Relaxed structures: MgCdZn2S4

In MgCdZn2S4, one Zn atom in 8 (site 1 of 2) was replaced by Al or In. All runs used one cell of 32 atoms, in which the atoms and the lattice relaxed.

Al substituting for Zn (site 1 of 2) in MgCdZn2S4 (R3m), 1 in 8, relaxed in PBEsol (VASP):
{"group": "R3m", "cell": {"a": 7.884, "c": 38.652}, "sites": [["Al", "3a", 0, 0, 0.5024], ["Cd", "3a", 0, 0, 0.0812], ["Cd", "9b", 0.1678, 0.3356, 0.4153], ["Mg", "3a", 0, 0, 0.9175], ["Mg", "9b", 0.1673, 0.3346, 0.2509], ["S", "3a", 0, 0, 0.0162], ["S", "3a", 0, 0, 0.4436], ["S", "3a", 0, 0, 0.6053], ["S", "3a", 0, 0, 0.8537], ["S", "9b", 0.0011, 0.5005, 0.0169], ["S", "9b", 0.167, 0.334, 0.938], ["S", "9b", 0.1675, 0.335, 0.7749], ["S", "9b", 0.1696, 0.3392, 0.1864], ["Zn", "3a", 0, 0, 0.6661], ["Zn", "9b", 0.0058, 0.5029, 0.501], ["Zn", "9b", 0.1669, 0.3338, 0.9988]]}

In substituting for Zn (site 1 of 2) in MgCdZn2S4 (R3m), 1 in 8, relaxed in PBEsol (VASP):
{"group": "R3m", "cell": {"a": 7.926, "c": 38.792}, "sites": [["Cd", "3a", 0, 0, 0.417], ["Cd", "9b", 0.0071, 0.5036, 0.4192], ["In", "3a", 0, 0, 0.9976], ["Mg", "3a", 0, 0, 0.583], ["Mg", "9b", 0.1694, 0.3389, 0.9146], ["S", "3a", 0, 0, 0.0631], ["S", "3a", 0, 0, 0.4821], ["S", "3a", 0, 0, 0.6467], ["S", "3a", 0, 0, 0.8966], ["S", "9b", 0.0022, 0.5011, 0.4841], ["S", "9b", 0.1672, 0.3345, 0.3918], ["S", "9b", 0.1684, 0.3368, 0.2275], ["S", "9b", 0.1794, 0.3589, 0.9782], ["Zn", "3a", 0, 0, 0.8361], ["Zn", "9b", 0.1677, 0.3354, 0.1673], ["Zn", "9b", 0.1683, 0.3367, 0.3322]]}
